Relaxed structures: KCl3

In KCl3, every K atom was replaced by Na, Rb or Cs. Each began in the structure of KCl3, and the atoms and the lattice relaxed within its symmetry.

KCl3 (R-3m), relaxed in PBEsol+D3(BJ) (GPAW):
{"group": "R-3m", "cell": {"a": 4.895, "c": 20.936}, "sites": [["Cl", "3b", 0, 0, 0.5], ["Cl", "6c", 0, 0, 0.3915], ["K", "3a", 0, 0, 0]]}

KCl3 (R-3m), relaxed in r2SCAN (GPAW):
{"group": "R-3m", "cell": {"a": 5.009, "c": 21.245}, "sites": [["Cl", "3b", 0, 0, 0.5], ["Cl", "6c", 0, 0, 0.3919], ["K", "3a", 0, 0, 0]]}

KCl3 (R-3m), relaxed in vdW-DF-cx (SIESTA):
{"group": "R-3m", "cell": {"a": 4.963, "c": 21.381}, "sites": [["Cl", "3b", 0, 0, 0.5], ["Cl", "6c", 0, 0, 0.3917], ["K", "3a", 0, 0, 0]]}

NaCl3 (R-3m), relaxed in PBEsol (VASP):
{"group": "R-3m", "cell": {"a": 4.359, "c": 21.229}, "sites": [["Cl", "3b", 0, 0, 0.5], ["Cl", "6c", 0, 0, 0.3929], ["Na", "3a", 0, 0, 0]]}

NaCl3 (R-3m), relaxed in PBEsol+D3(BJ) (GPAW):
{"group": "R-3m", "cell": {"a": 4.198, "c": 21.4}, "sites": [["Cl", "3b", 0, 0, 0.5], ["Cl", "6c", 0, 0, 0.3942], ["Na", "3a", 0, 0, 0]]}

NaCl3 (R-3m), relaxed in r2SCAN (GPAW):
{"group": "R-3m", "cell": {"a": 4.266, "c": 21.703}, "sites": [["Cl", "3b", 0, 0, 0.5], ["Cl", "6c", 0, 0, 0.3945], ["Na", "3a", 0, 0, 0]]}

NaCl3 (R-3m), relaxed in vdW-DF-cx (SIESTA):
{"group": "R-3m", "cell": {"a": 4.329, "c": 21.734}, "sites": [["Cl", "3b", 0, 0, 0.5], ["Cl", "6c", 0, 0, 0.3935], ["Na", "3a", 0, 0, 0]]}

RbCl3 (R-3m), relaxed in PBEsol+D3(BJ) (GPAW):
{"group": "R-3m", "cell": {"a": 5.221, "c": 20.585}, "sites": [["Cl", "3b", 0, 0, 0.5], ["Cl", "6c", 0, 0, 0.3895], ["Rb", "3a", 0, 0, 0]]}

RbCl3 (R-3m), relaxed in r2SCAN (GPAW):
{"group": "R-3m", "cell": {"a": 5.368, "c": 20.934}, "sites": [["Cl", "3b", 0, 0, 0.5], ["Cl", "6c", 0, 0, 0.3902], ["Rb", "3a", 0, 0, 0]]}

RbCl3 (R-3m), relaxed in vdW-DF-cx (SIESTA):
{"group": "R-3m", "cell": {"a": 5.324, "c": 20.768}, "sites": [["Cl", "3b", 0, 0, 0.5], ["Cl", "6c", 0, 0, 0.3884], ["Rb", "3a", 0, 0, 0]]}

CsCl3 (R-3m), relaxed in PBEsol (VASP) (doubtful):
{"group": "R-3m", "cell": {"a": 5.657, "c": 20.598}, "sites": [["Cl", "3b", 0, 0, 0.5], ["Cl", "6c", 0, 0, 0.3893], ["Cs", "3a", 0, 0, 0]]}

CsCl3 (R-3m), relaxed in PBEsol+D3(BJ) (GPAW):
{"group": "R-3m", "cell": {"a": 5.61, "c": 19.952}, "sites": [["Cl", "3b", 0, 0, 0.5], ["Cl", "6c", 0, 0, 0.3859], ["Cs", "3a", 0, 0, 0]]}

CsCl3 (R-3m), relaxed in vdW-DF-cx (SIESTA) (doubtful: it relaxed to a cell whose proportions differ from the given one's by over 8%):
{"group": "R-3m", "cell": {"a": 5.785, "c": 19.191}, "sites": [["Cl", "3b", 0, 0, 0.5], ["Cl", "6c", 0, 0, 0.379], ["Cs", "3a", 0, 0, 0]]}

RbCl3 (R-3m), held on the lattice of KCl3, relaxed in PBEsol (VASP) (doubtful):
{"group": "R-3m", "cell": {"a": 5.05, "c": 20.848}, "sites": [["Cl", "3b", 0, 0, 0.5], ["Cl", "6c", 0, 0, 0.3915], ["Rb", "3a", 0, 0, 0]]}

RbCl3 (R-3m), held on the lattice of KCl3, relaxed in PBEsol+D3(BJ) (GPAW):
{"group": "R-3m", "cell": {"a": 4.896, "c": 20.935}, "sites": [["Cl", "3b", 0, 0, 0.5], ["Cl", "6c", 0, 0, 0.3925], ["Rb", "3a", 0, 0, 0]]}

RbCl3 (R-3m), held on the lattice of KCl3, relaxed in r2SCAN (GPAW):
{"group": "R-3m", "cell": {"a": 5.009, "c": 21.241}, "sites": [["Cl", "3b", 0, 0, 0.5], ["Cl", "6c", 0, 0, 0.3929], ["Rb", "3a", 0, 0, 0]]}

RbCl3 (R-3m), held on the lattice of KCl3, relaxed in vdW-DF-cx (SIESTA):
{"group": "R-3m", "cell": {"a": 4.961, "c": 21.387}, "sites": [["Cl", "3b", 0, 0, 0.5], ["Cl", "6c", 0, 0, 0.3928], ["Rb", "3a", 0, 0, 0]]}
